Ta2WMoP4 (P-6m2)

The starting structure is that of MoP (P-6m2), with 1/2 of the Mo replaced by Ta and 1/4 of the Mo replaced by W in one ordered arrangement.

Method
The geometry is from r2SCAN (our DFT code, 500 eV cutoff) under symmetry constraints. Values from PBEsol (our DFT code) follow a separate relaxation.

Computing times, on virtual CPUs of a shared AMD EPYC server
Method | k-points | One run
r2SCAN (our DFT code) | 12×12×3 | 53 s on 1 CPU
PBEsol (our DFT code) | 12×12×3 | 18 s on 1 CPU
rSCAN (GPAW) | 12×12×3 | not given
HSE06 (our DFT code) | 10×10×3 | 43 s on 4 CPUs
RPA@r2SCAN (VASP) | n/a | not given
PBEsol+DMFT (w2dynamics) | 16×16×4 | not given
One run is the wall time to compute the 8-atom cell from scratch, at fixed geometry with those k-points, plus any analysis of its bands, orbitals and charges, which differs between methods. The RPA's time for a cell covers about twenty starts of its program, on the primitive cell and several k-meshes, which count as one run. DMFT's k-points and times are for primitive cells, which can have fewer atoms, and one run covers its bands and all the iterations of its loop.

The formation energy's elemental references include orthorhombic P. The resistivity is only the part that phonons cause in a perfect, ordered crystal, by the Boltzmann equation with harmonic phonons and no thermal expansion. In tests, half of 74 compounds measured 1.1 to 2 times r2SCAN's value, or 1.2 to 2.1 times PBEsol's, in part from their defects. A quarter measured more, carbides often several times as much, and a few about a third less than was computed. Spin-orbit coupling is left out, and can matter with Ta or W: in tests with Ta, W, Re, Ir and Pt, leaving it out put the resistivity 4 to 36% low. The mean over directions is the inverse of the mean conductivity, and is near a polycrystal's value.

Properties
Property | r2SCAN | PBEsol
Formation energy (eV/atom) | −0.767 | −0.810
Volume per atom (Å³) | 15.08 | 14.80
Resistivity from phonons at 300 K (mean over directions), in μΩ cm | 17.0 | 15.1
Bulk modulus (GPa) | n/a | 230

It has no band gap in r2SCAN, and the states at the Fermi level are mainly Ta d, Mo d and W d. It has none in HSE06 either. VdW-DF2 in the program VASP disagrees on the formation energy, giving −0.471 eV/atom. Dynamical mean-field theory (PBEsol+DMFT in w2dynamics; U = 3.2 eV and J = 0.53 eV on Mo d; a static U of 2 eV on P p) describes the paramagnet at 600 K. Such results depend on U and J, and some true Mott insulators stay metals. The paramagnet is a Fermi liquid. It has a mass enhancement of 1.0 and no large unscreened d moment.

Stability
At 0 K, r2SCAN finds no imaginary vibration in a supercell of 400 atoms. The RPA's numerical error is about 5 meV per atom in a crystal with a clear gap and 15 in one without, or at times three times that, so it doesn't resolve smaller differences. In RPA@r2SCAN (VASP), at the r2SCAN geometry, this crystal's formation energy from the elements is −0.752 eV/atom.

Structure
The crystal is hexagonal (P-6m2). Its primitive cell in JSON:
{"lattice_angstrom": [[3.2741, 0.0, 0.0], [-1.637, 2.8354, 0.0], [0.0, 0.0, 12.9965]], "species": ["P", "P", "P", "P", "Mo", "Ta", "Ta", "W"], "fractional": [[0.3333, 0.6667, 0.8782], [0.3333, 0.6667, 0.1218], [0.3333, 0.6667, 0.3781], [0.3333, 0.6667, 0.6219], [0.0, 0.0, 0.0], [0.0, 0.0, 0.7503], [0.0, 0.0, 0.2497], [0.0, 0.0, 0.5]]}